Relaxed structures: Si

The amount of Be in Si was varied, by putting it in place of one Si atom (site 2 of 3) in cells of 60, 36 and 24 atoms. In each cell the atoms and the lattice relaxed.

Be substituting for Si (site 2 of 3) in Si (Cmcm), 1.67% Be, spin-polarized, relaxed in r2SCAN:
60
Lattice="0 -10.7267 -0.0143 -9.4476 -5.3634 -0.0071 0 -0.0169 -12.7452" pbc="T T T"
Si -3.88 -8.158 -12.053
Si -5.65 -13.533 -12.044
Si -0.019 -8.169 -12.037
Si -1.788 -2.795 -12.046
Be -7.558 -8.177 -11.864
Si -9.402 -15.825 -11.619
Si -3.794 -10.457 -11.605
Si -7.558 -10.345 -11.588
Si -5.714 -5.099 -11.605
Si -1.875 -5.094 -11.598
Si -9.411 -11.541 -10.773
Si -5.705 -11.541 -10.773
Si -1.87 -11.53 -10.77
Si -7.558 -6.284 -10.752
Si -3.799 -6.166 -10.763
Si -9.445 -11.512 -8.423
Si -5.671 -11.512 -8.423
Si -1.883 -11.51 -8.416
Si -7.558 -6.12 -8.416
Si -3.786 -6.147 -8.409
Si -7.558 -10.413 -7.552
Si -9.446 -15.785 -7.538
Si -3.78 -10.428 -7.547
Si -5.67 -5.058 -7.523
Si -1.889 -5.064 -7.54
Si -5.666 -13.49 -7.112
Si -7.558 -8.111 -7.116
Si -3.782 -8.132 -7.106
Si -0.003 -8.127 -7.105
Si -1.887 -2.768 -7.099
Si -7.558 -13.326 -5.68
Si -9.443 -7.963 -5.669
Si -5.673 -7.963 -5.669
Si -1.892 -7.962 -5.667
Si -3.776 -2.599 -5.66
Si -7.558 -11.031 -5.26
Si -3.78 -11.03 -5.245
Si -5.665 -5.668 -5.229
Si -1.889 -5.667 -5.238
Si -0.004 -0.304 -5.222
Si -9.44 -9.952 -4.374
Si -5.676 -9.952 -4.374
Si -1.894 -9.946 -4.365
Si -7.558 -4.582 -4.363
Si -3.774 -4.583 -4.358
Si -9.426 -9.935 -2.025
Si -5.691 -9.935 -2.025
Si -1.892 -9.948 -2.015
Si -7.558 -4.568 -2.016
Si -3.776 -4.585 -2.008
Si -3.791 -11.028 -1.16
Si -9.436 -5.679 -1.161
Si -5.68 -5.679 -1.161
Si -1.877 -5.665 -1.153
Si -7.558 -11.034 -1.116
Si -7.558 -13.324 -0.724
Si -9.285 -7.967 -0.726
Si -5.832 -7.967 -0.726
Si -1.931 -7.966 -0.713
Si -3.737 -2.602 -0.706

Be substituting for Si (site 2 of 3) in Si (Cmcm), 1.67% Be, spin-polarized, relaxed in PBEsol:
60
Lattice="0 -10.7104 -0.0141 -9.4129 -5.3552 -0.0071 0 -0.0168 -12.7161" pbc="T T T"
Si -5.628 -13.509 -12.015
Si -0.02 -8.154 -12.008
Si -3.869 -8.144 -12.035
Si -1.779 -2.789 -12.028
Be -7.53 -8.161 -11.85
Si -9.363 -15.798 -11.591
Si -3.777 -10.439 -11.579
Si -7.53 -10.312 -11.576
Si -5.698 -5.088 -11.577
Si -1.871 -5.084 -11.572
Si -9.371 -11.522 -10.754
Si -5.69 -11.522 -10.754
Si -1.86 -11.52 -10.748
Si -7.53 -6.292 -10.734
Si -3.788 -6.165 -10.741
Si -9.409 -11.494 -8.409
Si -5.651 -11.494 -8.409
Si -1.876 -11.495 -8.4
Si -7.53 -6.11 -8.404
Si -3.772 -6.14 -8.393
Si -7.53 -10.391 -7.536
Si -3.767 -10.41 -7.53
Si 0.001 -10.403 -7.513
Si -1.881 -5.055 -7.523
Si -5.649 -5.047 -7.506
Si -5.645 -13.464 -7.097
Si -7.53 -8.092 -7.102
Si -3.768 -8.115 -7.09
Si -0.003 -8.109 -7.09
Si -1.88 -2.76 -7.083
Si -7.53 -13.307 -5.664
Si -9.408 -7.953 -5.656
Si -5.653 -7.953 -5.656
Si -1.885 -7.951 -5.653
Si -3.763 -2.595 -5.646
Si -7.53 -11.012 -5.25
Si -3.766 -11.012 -5.235
Si -5.644 -5.659 -5.219
Si -1.882 -5.656 -5.228
Si -0.003 -0.304 -5.212
Si -9.406 -9.931 -4.36
Si -5.655 -9.931 -4.36
Si -1.887 -9.928 -4.352
Si -7.53 -4.572 -4.348
Si -3.761 -4.572 -4.345
Si -9.388 -9.909 -2.016
Si -5.673 -9.909 -2.016
Si -1.884 -9.934 -2.008
Si -7.53 -4.568 -2.005
Si -3.764 -4.579 -2.001
Si -3.782 -11.013 -1.157
Si -9.405 -5.684 -1.153
Si -5.656 -5.684 -1.153
Si -1.866 -5.657 -1.15
Si -7.53 -11.027 -1.119
Si -7.53 -13.312 -0.723
Si -9.22 -7.966 -0.69
Si -5.841 -7.966 -0.69
Si -1.925 -7.956 -0.712
Si -3.723 -2.601 -0.705

Be substituting for Si (site 2 of 3) in Si (Cmcm), 2.78% Be, relaxed in r2SCAN:
36
Lattice="5.6489 5.3651 0.0072 -5.6489 5.3651 0.0072 0 0.017 12.74" pbc="T T T"
Si -0.052 2.571 0.731
Si -1.831 7.936 0.738
Be 1.883 7.94 0.867
Si 1.883 5.76 1.138
Si 0.022 0.277 1.16
Si -1.905 5.642 1.167
Si -3.766 4.464 1.993
Si 0.024 4.569 1.987
Si 3.742 4.569 1.987
Si -3.766 4.621 4.33
Si 0.001 4.6 4.336
Si 3.765 4.6 4.336
Si -0.001 0.326 5.215
Si -1.882 5.691 5.222
Si 1.883 5.7 5.211
Si -0.002 2.622 5.648
Si 1.883 8 5.648
Si -1.881 7.987 5.655
Si -1.886 2.788 7.086
Si 1.883 2.787 7.083
Si 0.003 8.153 7.093
Si -1.881 5.083 7.52
Si 1.883 5.084 7.506
Si -0.002 10.448 7.528
Si -3.766 6.169 8.395
Si 0.006 6.167 8.394
Si 3.76 6.167 8.394
Si -3.766 6.164 10.744
Si 0.006 6.177 10.738
Si 3.76 6.177 10.738
Si -1.882 5.058 11.611
Si 1.883 5.063 11.617
Si -0.001 10.424 11.618
Si 1.883 2.775 12.03
Si -1.985 2.763 12.056
Si 0.102 8.128 12.063

Be substituting for Si (site 2 of 3) in Si (Cmcm), 2.78% Be, relaxed in PBEsol:
36
Lattice="5.6102 5.3586 0.0097 -5.6102 5.3586 0.0097 0 0.0231 12.7255" pbc="T T T"
Si -0.064 2.566 0.724
Si -1.806 7.925 0.734
Be 1.87 7.928 0.868
Si 1.87 5.768 1.136
Si 0.022 0.279 1.157
Si -1.892 5.638 1.167
Si -3.74 4.441 1.983
Si 0.03 4.555 1.978
Si 3.71 4.555 1.978
Si -3.74 4.616 4.314
Si 0.001 4.592 4.322
Si 3.739 4.592 4.322
Si -0.002 0.33 5.21
Si -1.868 5.688 5.22
Si 1.87 5.699 5.206
Si -0.003 2.625 5.636
Si -1.867 7.984 5.645
Si 1.87 8 5.636
Si -1.874 2.788 7.085
Si 1.87 2.788 7.083
Si 0.004 8.146 7.095
Si -1.868 5.083 7.512
Si 1.87 5.085 7.495
Si -0.002 10.441 7.522
Si -3.74 6.173 8.397
Si 0.006 6.171 8.396
Si 3.734 6.171 8.396
Si -3.74 6.166 10.741
Si 0.007 6.182 10.736
Si 3.733 6.182 10.736
Si -1.866 5.049 11.602
Si 1.87 5.055 11.61
Si -0.004 10.408 11.611
Si 1.87 2.773 12.025
Si -2.014 2.761 12.06
Si 0.144 8.12 12.069

Be substituting for Si (site 2 of 3) in Si (Cmcm), 4.17% Be, relaxed in r2SCAN:
24
Lattice="-1.8616 5.3689 0.0201 7.46 0.0055 0.0022 -3.7334 -0.0517 -12.7709" pbc="T T T"
Si -0.005 2.509 -12.034
Be -3.738 2.511 -11.895
Si -0.038 0.211 -11.608
Si 3.761 0.342 -11.624
Si -3.766 4.392 -10.767
Si 0.039 4.508 -10.772
Si -3.731 4.587 -8.439
Si 0.012 4.565 -8.427
Si 0.003 0.301 -7.552
Si 3.73 0.321 -7.541
Si 0.009 2.595 -7.113
Si 3.728 2.62 -7.115
Si -1.861 2.762 -5.662
Si 1.869 2.772 -5.651
Si -1.855 5.057 -5.238
Si 1.864 5.068 -5.229
Si 5.6 0.788 -4.358
Si 1.862 0.793 -4.35
Si 1.851 0.809 -2.01
Si 5.599 0.798 -2.016
Si -1.861 5.025 -1.097
Si 1.856 5.047 -1.118
Si 5.675 2.738 -0.694
Si 1.774 2.752 -0.675

Be substituting for Si (site 2 of 3) in Si (Cmcm), 4.17% Be, relaxed in PBEsol:
24
Lattice="-1.8486 5.3579 0.0216 7.4175 0.0088 0.0046 -3.7163 -0.0584 -12.7514" pbc="T T T"
Si -0.012 2.501 -12.031
Be -3.721 2.492 -11.871
Si -0.045 0.208 -11.583
Si 3.747 0.34 -11.614
Si -3.747 4.355 -10.753
Si 0.047 4.488 -10.765
Si -3.71 4.582 -8.432
Si 0.015 4.555 -8.423
Si 0.004 0.305 -7.544
Si 3.704 0.331 -7.53
Si 0.01 2.596 -7.106
Si 3.705 2.628 -7.104
Si -1.851 2.756 -5.65
Si 1.856 2.771 -5.635
Si -1.842 5.049 -5.234
Si 1.851 5.064 -5.221
Si 1.846 0.801 -4.335
Si 5.566 0.792 -4.344
Si 1.832 0.818 -2
Si 5.573 0.788 -2.006
Si -1.844 4.987 -1.096
Si 1.842 5.038 -1.108
Si 1.719 2.744 -0.651
Si 5.69 2.709 -0.665
